Relaxed structures: Rb2Zr3OF12

One point defect at a time was put into Rb2Zr3OF12: Rb vacancy (site 3 of 3); Rb interstitial. The perfect cell has 36 atoms. Its lattice was held, and the atoms relaxed.

Rb2Zr3OF12 (R-3m), relaxed in PBEsol (Quantum ESPRESSO):
{"group": "R-3m", "cell": {"a": 7.717, "c": 29.768}, "sites": [["F", "18f", 0, 0.3512, 0], ["F", "18h", 0.0057, 0.5029, 0.5922], ["F", "18h", 0.0441, 0.522, 0.8732], ["F", "18h", 0.1094, 0.5547, 0.2613], ["O", "6c", 0, 0, 0.2877], ["Rb", "3a", 0, 0, 0], ["Rb", "3b", 0, 0, 0.5], ["Rb", "6c", 0, 0, 0.1379], ["Zr", "18h", 0.0311, 0.5156, 0.9398]]}

A neutral Rb vacancy (site 3 of 3) in Rb2Zr3OF12 (R-3m), 36-atom cell, spin-polarized, relaxed in PBEsol (Quantum ESPRESSO):
{"group": "R3m", "cell": {"a": 7.717, "c": 29.768}, "sites": [["F", "9b", 0.0086, 0.5043, 0.4074], ["F", "9b", 0.0307, 0.5153, 0.8737], ["F", "9b", 0.11, 0.555, 0.2627], ["F", "9b", 0.1682, 0.3363, 0.9245], ["F", "9b", 0.1889, 0.3778, 0.459], ["F", "9b", 0.2221, 0.4442, 0.0711], ["F", "18c", 0.0015, 0.351, 0.9998], ["O", "3a", 0, 0, 0.2905], ["O", "3a", 0, 0, 0.7068], ["Rb", "3a", 0, 0, 0.0174], ["Rb", "3a", 0, 0, 0.4976], ["Rb", "3a", 0, 0, 0.8604], ["Zr", "9b", 0.0267, 0.5134, 0.9389], ["Zr", "9b", 0.1796, 0.3592, 0.3932]]}

A neutral Rb interstitial in Rb2Zr3OF12 (R-3m), 36-atom cell, spin-polarized, relaxed in PBEsol (Quantum ESPRESSO):
{"group": "C2/m", "cell": {"a": 13.366, "b": 7.717, "c": 10.877, "beta": 114.18}, "sites": [["F", "4g", 0, 0.3504, 0], ["F", "4i", 0.0917, 0, 0.766], ["F", "4i", 0.141, 0.5, 0.3789], ["F", "4i", 0.2145, 0.5, 0.7858], ["F", "8j", 0.0434, 0.3319, 0.7809], ["F", "8j", 0.1476, 0.2444, 0.2168], ["F", "8j", 0.1489, 0.233, 0.6155], ["F", "8j", 0.1749, 0.1736, 0.9967], ["O", "4i", 0.2095, 0.5, 0.1394], ["Rb", "2a", 0, 0, 0], ["Rb", "2c", 0, 0, 0.5], ["Rb", "2d", 0, 0.5, 0.5], ["Rb", "4i", 0.1923, 0, 0.3994], ["Zr", "4i", 0.0699, 0.5, 0.1782], ["Zr", "8j", 0.2033, 0.2278, 0.8217]]}
